Relaxed structures: In2Al3GaAs4P2

Hydrostatic pressure was applied to In2Al3GaAs4P2. The atoms and the lattice relaxed at each pressure.

In2Al3GaAs4P2 (Cm), relaxed in LDA (VASP):
{"group": "Cm", "cell": {"a": 20.985, "b": 4.03, "c": 6.969, "beta": 109.34}, "sites": [["Al", "2a", 0.1665, 0.5, 0.9994], ["Al", "2a", 0.1665, 0, 0.5002], ["Al", "2a", 0.3303, 0.5, 0.4975], ["As", "2a", 0.2901, 0, 0.6238], ["As", "2a", 0.2902, 0.5, 0.1233], ["As", "2a", 0.4522, 0, 0.1186], ["As", "2a", 0.4525, 0.5, 0.6193], ["Ga", "2a", 0.3299, 0, 0.9965], ["In", "2a", 0.004, 0.5, 0.5038], ["In", "2a", 0.0041, 0, 0.0044], ["P", "2a", 0.1317, 0.5, 0.6314], ["P", "2a", 0.132, 0, 0.132]]}

In2Al3GaAs4P2 (Cm), relaxed in N12 (VASP):
{"group": "Cm", "cell": {"a": 20.998, "b": 4.029, "c": 6.969, "beta": 109.35}, "sites": [["Al", "2a", 0.1701, 0, 0.5022], ["Al", "2a", 0.3335, 0.5, 0.5014], ["Al", "2a", 0.3337, 0, 0.0015], ["As", "2a", 0.0475, 0.5, 0.8806], ["As", "2a", 0.048, 0, 0.3814], ["As", "2a", 0.2102, 0.5, 0.3773], ["As", "2a", 0.2106, 0, 0.8751], ["Ga", "2a", 0.1702, 0.5, 0.0024], ["In", "2a", 0.4955, 0, 0.495], ["In", "2a", 0.4956, 0.5, 0.9957], ["P", "2a", 0.3675, 0, 0.3686], ["P", "2a", 0.3676, 0.5, 0.8687]]}

In2Al3GaAs4P2 (Cm), relaxed in r2SCAN+D3(BJ) (our DFT code):
{"group": "Cm", "cell": {"a": 21.097, "b": 4.043, "c": 6.995, "beta": 109.32}, "sites": [["Al", "2a", 0.1669, 0.5, 0.9998], ["Al", "2a", 0.1669, 0, 0.5004], ["Al", "2a", 0.3302, 0.5, 0.4974], ["As", "2a", 0.29, 0.5, 0.1239], ["As", "2a", 0.29, 0, 0.6228], ["As", "2a", 0.4519, 0, 0.1185], ["As", "2a", 0.4519, 0.5, 0.6187], ["Ga", "2a", 0.3297, 0, 0.9962], ["In", "2a", 0.0041, 0.5, 0.504], ["In", "2a", 0.0041, 0, 0.0043], ["P", "2a", 0.132, 0.5, 0.6318], ["P", "2a", 0.1322, 0, 0.1321]]}

In2Al3GaAs4P2 (Cm), at 1 GPa, relaxed in HSE06 (our DFT code):
{"group": "Cm", "cell": {"a": 21.111, "b": 4.044, "c": 7.002, "beta": 109.36}, "sites": [["Al", "2a", 0.1667, 0.5, 0.9998], ["Al", "2a", 0.1668, 0, 0.5002], ["Al", "2a", 0.3302, 0.5, 0.4973], ["As", "2a", 0.2899, 0.5, 0.1239], ["As", "2a", 0.29, 0, 0.6226], ["As", "2a", 0.4521, 0.5, 0.6188], ["As", "2a", 0.4523, 0, 0.1189], ["Ga", "2a", 0.3298, 0, 0.9963], ["In", "2a", 0.0041, 0.5, 0.5042], ["In", "2a", 0.0042, 0, 0.0041], ["P", "2a", 0.1319, 0.5, 0.6318], ["P", "2a", 0.132, 0, 0.132]]}

In2Al3GaAs4P2 (Cm), at 1 GPa, relaxed in PBEsol (our DFT code):
{"group": "Cm", "cell": {"a": 21.034, "b": 4.036, "c": 6.981, "beta": 109.33}, "sites": [["Al", "2a", 0.1699, 0, 0.5027], ["Al", "2a", 0.3334, 0.5, 0.4999], ["Al", "2a", 0.3335, 0, 0.0005], ["As", "2a", 0.0478, 0, 0.3811], ["As", "2a", 0.0479, 0.5, 0.8814], ["As", "2a", 0.21, 0.5, 0.3768], ["As", "2a", 0.21, 0, 0.8765], ["Ga", "2a", 0.1703, 0.5, 0.0037], ["In", "2a", 0.4956, 0.5, 0.9955], ["In", "2a", 0.4957, 0, 0.4958], ["P", "2a", 0.3678, 0.5, 0.8678], ["P", "2a", 0.368, 0, 0.3682]]}

In2Al3GaAs4P2 (Cm), at 1 GPa, relaxed in r2SCAN (our DFT code):
{"group": "Cm", "cell": {"a": 21.1, "b": 4.044, "c": 6.996, "beta": 109.32}, "sites": [["Al", "2a", 0.1698, 0, 0.5026], ["Al", "2a", 0.3331, 0.5, 0.4996], ["Al", "2a", 0.3331, 0, 0.0001], ["As", "2a", 0.0481, 0, 0.3814], ["As", "2a", 0.0481, 0.5, 0.8815], ["As", "2a", 0.21, 0.5, 0.3772], ["As", "2a", 0.21, 0, 0.8761], ["Ga", "2a", 0.1702, 0.5, 0.0038], ["In", "2a", 0.4959, 0.5, 0.9958], ["In", "2a", 0.4959, 0, 0.496], ["P", "2a", 0.3678, 0.5, 0.8679], ["P", "2a", 0.368, 0, 0.3681]]}

In2Al3GaAs4P2 (Cm), at 1 GPa, relaxed in N12 (VASP):
{"group": "Cm", "cell": {"a": 20.907, "b": 4.011, "c": 6.937, "beta": 109.34}, "sites": [["Al", "2a", 0.1701, 0, 0.5027], ["Al", "2a", 0.3336, 0.5, 0.5016], ["Al", "2a", 0.3338, 0, 0.0018], ["As", "2a", 0.0476, 0.5, 0.8801], ["As", "2a", 0.0481, 0, 0.3807], ["As", "2a", 0.2103, 0.5, 0.3779], ["As", "2a", 0.2106, 0, 0.8757], ["Ga", "2a", 0.1703, 0.5, 0.0032], ["In", "2a", 0.4954, 0.5, 0.9946], ["In", "2a", 0.4954, 0, 0.4941], ["P", "2a", 0.3674, 0.5, 0.8688], ["P", "2a", 0.3675, 0, 0.3688]]}

In2Al3GaAs4P2 (Cm), at 1 GPa, relaxed in LDA (CP2K):
{"group": "Cm", "cell": {"a": 20.895, "b": 4.01, "c": 6.934, "beta": 109.32}, "sites": [["Al", "2a", 0.1666, 0.5, 0.9995], ["Al", "2a", 0.1666, 0, 0.5001], ["Al", "2a", 0.3301, 0.5, 0.4973], ["As", "2a", 0.2899, 0.5, 0.1238], ["As", "2a", 0.29, 0, 0.6226], ["As", "2a", 0.4521, 0.5, 0.6188], ["As", "2a", 0.4521, 0, 0.1187], ["Ga", "2a", 0.3297, 0, 0.9961], ["In", "2a", 0.0043, 0.5, 0.5044], ["In", "2a", 0.0043, 0, 0.0046], ["P", "2a", 0.1321, 0.5, 0.6319], ["P", "2a", 0.1323, 0, 0.1322]]}

In2Al3GaAs4P2 (Cm), at 2 GPa, relaxed in HSE06 (our DFT code):
{"group": "Cm", "cell": {"a": 21.024, "b": 4.027, "c": 6.972, "beta": 109.36}, "sites": [["Al", "2a", 0.1667, 0.5, 0.9998], ["Al", "2a", 0.1668, 0, 0.5002], ["Al", "2a", 0.3301, 0.5, 0.4972], ["As", "2a", 0.2899, 0.5, 0.1239], ["As", "2a", 0.2899, 0, 0.6226], ["As", "2a", 0.452, 0.5, 0.6187], ["As", "2a", 0.4522, 0, 0.1188], ["Ga", "2a", 0.3298, 0, 0.9963], ["In", "2a", 0.0042, 0.5, 0.5043], ["In", "2a", 0.0043, 0, 0.0043], ["P", "2a", 0.132, 0.5, 0.6319], ["P", "2a", 0.1321, 0, 0.1321]]}

In2Al3GaAs4P2 (Cm), at 2 GPa, relaxed in PBEsol (our DFT code):
{"group": "Cm", "cell": {"a": 20.944, "b": 4.018, "c": 6.949, "beta": 109.32}, "sites": [["Al", "2a", 0.17, 0, 0.5028], ["Al", "2a", 0.3335, 0.5, 0.4999], ["Al", "2a", 0.3335, 0, 0.0006], ["As", "2a", 0.0479, 0, 0.3812], ["As", "2a", 0.048, 0.5, 0.8815], ["As", "2a", 0.2101, 0.5, 0.3769], ["As", "2a", 0.2101, 0, 0.8765], ["Ga", "2a", 0.1703, 0.5, 0.0037], ["In", "2a", 0.4955, 0.5, 0.9953], ["In", "2a", 0.4956, 0, 0.4957], ["P", "2a", 0.3676, 0.5, 0.8677], ["P", "2a", 0.3679, 0, 0.3682]]}

In2Al3GaAs4P2 (Cm), at 2 GPa, relaxed in r2SCAN (our DFT code):
{"group": "Cm", "cell": {"a": 21.013, "b": 4.026, "c": 6.966, "beta": 109.32}, "sites": [["Al", "2a", 0.1699, 0, 0.5026], ["Al", "2a", 0.3331, 0.5, 0.4996], ["Al", "2a", 0.3332, 0, 0.0002], ["As", "2a", 0.0482, 0, 0.3815], ["As", "2a", 0.0482, 0.5, 0.8816], ["As", "2a", 0.21, 0.5, 0.3772], ["As", "2a", 0.21, 0, 0.8762], ["Ga", "2a", 0.1703, 0.5, 0.0038], ["In", "2a", 0.4958, 0.5, 0.9957], ["In", "2a", 0.4958, 0, 0.4958], ["P", "2a", 0.3677, 0.5, 0.8678], ["P", "2a", 0.3679, 0, 0.3681]]}

In2Al3GaAs4P2 (Cm), at 2 GPa, relaxed in N12 (VASP):
{"group": "Cm", "cell": {"a": 20.82, "b": 3.993, "c": 6.907, "beta": 109.33}, "sites": [["Al", "2a", 0.1662, 0.5, 0.9983], ["Al", "2a", 0.1665, 0, 0.4985], ["Al", "2a", 0.3298, 0.5, 0.4976], ["As", "2a", 0.2894, 0.5, 0.1246], ["As", "2a", 0.2897, 0, 0.6225], ["As", "2a", 0.4518, 0.5, 0.6188], ["As", "2a", 0.4523, 0, 0.1194], ["Ga", "2a", 0.3296, 0, 0.9972], ["In", "2a", 0.0047, 0, 0.005], ["In", "2a", 0.0048, 0.5, 0.5055], ["P", "2a", 0.1326, 0, 0.1313], ["P", "2a", 0.1327, 0.5, 0.6314]]}

In2Al3GaAs4P2 (Cm), at 2 GPa, relaxed in LDA (CP2K):
{"group": "Cm", "cell": {"a": 20.809, "b": 3.993, "c": 6.904, "beta": 109.32}, "sites": [["Al", "2a", 0.17, 0, 0.5027], ["Al", "2a", 0.3334, 0.5, 0.4999], ["Al", "2a", 0.3334, 0, 0.0005], ["As", "2a", 0.048, 0.5, 0.8814], ["As", "2a", 0.0481, 0, 0.3813], ["As", "2a", 0.2101, 0.5, 0.3775], ["As", "2a", 0.2101, 0, 0.8762], ["Ga", "2a", 0.1704, 0.5, 0.004], ["In", "2a", 0.4955, 0.5, 0.9953], ["In", "2a", 0.4956, 0, 0.4955], ["P", "2a", 0.3676, 0.5, 0.8677], ["P", "2a", 0.3678, 0, 0.368]]}

In2Al3GaAs4P2 (Cm), at 3 GPa, relaxed in HSE06 (our DFT code):
{"group": "Cm", "cell": {"a": 20.943, "b": 4.01, "c": 6.943, "beta": 109.35}, "sites": [["Al", "2a", 0.1667, 0.5, 0.9998], ["Al", "2a", 0.1667, 0, 0.5001], ["Al", "2a", 0.33, 0.5, 0.4971], ["As", "2a", 0.2898, 0.5, 0.1238], ["As", "2a", 0.2899, 0, 0.6226], ["As", "2a", 0.4519, 0.5, 0.6186], ["As", "2a", 0.4521, 0, 0.1187], ["Ga", "2a", 0.3297, 0, 0.9962], ["In", "2a", 0.0044, 0.5, 0.5044], ["In", "2a", 0.0044, 0, 0.0044], ["P", "2a", 0.1321, 0.5, 0.632], ["P", "2a", 0.1322, 0, 0.1322]]}

In2Al3GaAs4P2 (Cm), at 3 GPa, relaxed in PBEsol (our DFT code):
{"group": "Cm", "cell": {"a": 20.859, "b": 4.001, "c": 6.92, "beta": 109.31}, "sites": [["Al", "2a", 0.1665, 0.5, 0.9994], ["Al", "2a", 0.1665, 0, 0.5], ["Al", "2a", 0.3299, 0.5, 0.4971], ["As", "2a", 0.2899, 0.5, 0.1234], ["As", "2a", 0.2899, 0, 0.6231], ["As", "2a", 0.4519, 0, 0.1184], ["As", "2a", 0.452, 0.5, 0.6188], ["Ga", "2a", 0.3296, 0, 0.9962], ["In", "2a", 0.0045, 0.5, 0.5044], ["In", "2a", 0.0046, 0, 0.0048], ["P", "2a", 0.1322, 0.5, 0.6319], ["P", "2a", 0.1325, 0, 0.1324]]}

In2Al3GaAs4P2 (Cm), at 3 GPa, relaxed in r2SCAN (our DFT code):
{"group": "Cm", "cell": {"a": 20.932, "b": 4.01, "c": 6.937, "beta": 109.31}, "sites": [["Al", "2a", 0.17, 0, 0.5027], ["Al", "2a", 0.3331, 0.5, 0.4996], ["Al", "2a", 0.3332, 0, 0.0002], ["As", "2a", 0.0482, 0, 0.3815], ["As", "2a", 0.0483, 0.5, 0.8817], ["As", "2a", 0.21, 0.5, 0.3772], ["As", "2a", 0.2101, 0, 0.8762], ["Ga", "2a", 0.1704, 0.5, 0.0039], ["In", "2a", 0.4956, 0.5, 0.9955], ["In", "2a", 0.4957, 0, 0.4957], ["P", "2a", 0.3676, 0.5, 0.8677], ["P", "2a", 0.3678, 0, 0.368]]}

In2Al3GaAs4P2 (Cm), at 3 GPa, relaxed in N12 (VASP):
{"group": "Cm", "cell": {"a": 20.739, "b": 3.977, "c": 6.878, "beta": 109.33}, "sites": [["Al", "2a", 0.1702, 0, 0.5019], ["Al", "2a", 0.3335, 0.5, 0.5014], ["Al", "2a", 0.3339, 0, 0.0016], ["As", "2a", 0.0479, 0.5, 0.8814], ["As", "2a", 0.0483, 0, 0.3821], ["As", "2a", 0.2102, 0.5, 0.3768], ["As", "2a", 0.2107, 0, 0.8748], ["Ga", "2a", 0.1705, 0.5, 0.0021], ["In", "2a", 0.4951, 0, 0.4951], ["In", "2a", 0.4952, 0.5, 0.9957], ["P", "2a", 0.3672, 0, 0.3684], ["P", "2a", 0.3673, 0.5, 0.8685]]}

In2Al3GaAs4P2 (Cm), at 3 GPa, relaxed in LDA (CP2K):
{"group": "Cm", "cell": {"a": 20.729, "b": 3.976, "c": 6.875, "beta": 109.31}, "sites": [["Al", "2a", 0.1665, 0.5, 0.9995], ["Al", "2a", 0.1666, 0, 0.5001], ["Al", "2a", 0.3299, 0.5, 0.4972], ["As", "2a", 0.2898, 0.5, 0.1238], ["As", "2a", 0.2899, 0, 0.6225], ["As", "2a", 0.4518, 0.5, 0.6187], ["As", "2a", 0.4518, 0, 0.1185], ["Ga", "2a", 0.3295, 0, 0.9959], ["In", "2a", 0.0046, 0.5, 0.5046], ["In", "2a", 0.0046, 0, 0.0049], ["P", "2a", 0.1323, 0.5, 0.6321], ["P", "2a", 0.1325, 0, 0.1324]]}

In2Al3GaAs4P2 (Cm), at 4 GPa, relaxed in HSE06 (our DFT code):
{"group": "Cm", "cell": {"a": 20.866, "b": 3.995, "c": 6.916, "beta": 109.34}, "sites": [["Al", "2a", 0.1666, 0.5, 0.9997], ["Al", "2a", 0.1667, 0, 0.5001], ["Al", "2a", 0.33, 0.5, 0.4971], ["As", "2a", 0.2898, 0.5, 0.1238], ["As", "2a", 0.2899, 0, 0.6226], ["As", "2a", 0.4519, 0.5, 0.6185], ["As", "2a", 0.452, 0, 0.1186], ["Ga", "2a", 0.3296, 0, 0.9962], ["In", "2a", 0.0045, 0.5, 0.5046], ["In", "2a", 0.0045, 0, 0.0046], ["P", "2a", 0.1322, 0.5, 0.6321], ["P", "2a", 0.1323, 0, 0.1323]]}

In2Al3GaAs4P2 (Cm), at 4 GPa, relaxed in PBEsol (our DFT code):
{"group": "Cm", "cell": {"a": 20.779, "b": 3.985, "c": 6.892, "beta": 109.31}, "sites": [["Al", "2a", 0.1702, 0, 0.5029], ["Al", "2a", 0.3335, 0.5, 0.5], ["Al", "2a", 0.3336, 0, 0.0007], ["As", "2a", 0.0481, 0, 0.3813], ["As", "2a", 0.0482, 0.5, 0.8818], ["As", "2a", 0.2101, 0, 0.8766], ["As", "2a", 0.2101, 0.5, 0.3769], ["Ga", "2a", 0.1705, 0.5, 0.0039], ["In", "2a", 0.4952, 0.5, 0.995], ["In", "2a", 0.4954, 0, 0.4955], ["P", "2a", 0.3674, 0.5, 0.8675], ["P", "2a", 0.3677, 0, 0.368]]}

In2Al3GaAs4P2 (Cm), at 4 GPa, relaxed in r2SCAN (our DFT code):
{"group": "Cm", "cell": {"a": 20.855, "b": 3.994, "c": 6.91, "beta": 109.31}, "sites": [["Al", "2a", 0.1668, 0.5, 0.9997], ["Al", "2a", 0.1668, 0, 0.5003], ["Al", "2a", 0.33, 0.5, 0.4972], ["As", "2a", 0.2899, 0.5, 0.1237], ["As", "2a", 0.2899, 0, 0.6228], ["As", "2a", 0.4516, 0, 0.1182], ["As", "2a", 0.4517, 0.5, 0.6184], ["Ga", "2a", 0.3296, 0, 0.996], ["In", "2a", 0.0044, 0.5, 0.5044], ["In", "2a", 0.0045, 0, 0.0046], ["P", "2a", 0.1323, 0.5, 0.6321], ["P", "2a", 0.1325, 0, 0.1324]]}

In2Al3GaAs4P2 (Cm), at 4 GPa, relaxed in LDA (VASP):
{"group": "Cm", "cell": {"a": 20.654, "b": 3.963, "c": 6.853, "beta": 109.32}, "sites": [["Al", "2a", 0.17, 0, 0.5028], ["Al", "2a", 0.3336, 0.5, 0.4999], ["Al", "2a", 0.3337, 0, 0.0008], ["As", "2a", 0.0478, 0, 0.381], ["As", "2a", 0.0483, 0.5, 0.8819], ["As", "2a", 0.21, 0, 0.8769], ["As", "2a", 0.21, 0.5, 0.3764], ["Ga", "2a", 0.1704, 0.5, 0.0039], ["In", "2a", 0.4953, 0.5, 0.9949], ["In", "2a", 0.4954, 0, 0.4958], ["P", "2a", 0.3676, 0.5, 0.8676], ["P", "2a", 0.3679, 0, 0.3682]]}

In2Al3GaAs4P2 (Cm), at 4 GPa, relaxed in N12 (VASP):
{"group": "Cm", "cell": {"a": 20.661, "b": 3.961, "c": 6.851, "beta": 109.32}, "sites": [["Al", "2a", 0.1661, 0.5, 0.9984], ["Al", "2a", 0.1665, 0, 0.4988], ["Al", "2a", 0.3297, 0.5, 0.4979], ["As", "2a", 0.2893, 0.5, 0.125], ["As", "2a", 0.2897, 0, 0.6231], ["As", "2a", 0.4516, 0.5, 0.6178], ["As", "2a", 0.452, 0, 0.1184], ["Ga", "2a", 0.3294, 0, 0.9976], ["In", "2a", 0.0049, 0, 0.0044], ["In", "2a", 0.005, 0.5, 0.5049], ["P", "2a", 0.1329, 0, 0.1318], ["P", "2a", 0.1329, 0.5, 0.6318]]}

In2Al3GaAs4P2 (Cm), at 4 GPa, relaxed in r2SCAN+D3(BJ) (our DFT code):
{"group": "Cm", "cell": {"a": 20.771, "b": 3.977, "c": 6.88, "beta": 109.3}, "sites": [["Al", "2a", 0.1701, 0, 0.5028], ["Al", "2a", 0.3332, 0.5, 0.4997], ["Al", "2a", 0.3333, 0, 0.0003], ["As", "2a", 0.0484, 0, 0.3817], ["As", "2a", 0.0485, 0.5, 0.882], ["As", "2a", 0.2101, 0.5, 0.3772], ["As", "2a", 0.2101, 0, 0.8763], ["Ga", "2a", 0.1705, 0.5, 0.004], ["In", "2a", 0.4953, 0.5, 0.9952], ["In", "2a", 0.4954, 0, 0.4955], ["P", "2a", 0.3674, 0.5, 0.8675], ["P", "2a", 0.3676, 0, 0.3678]]}
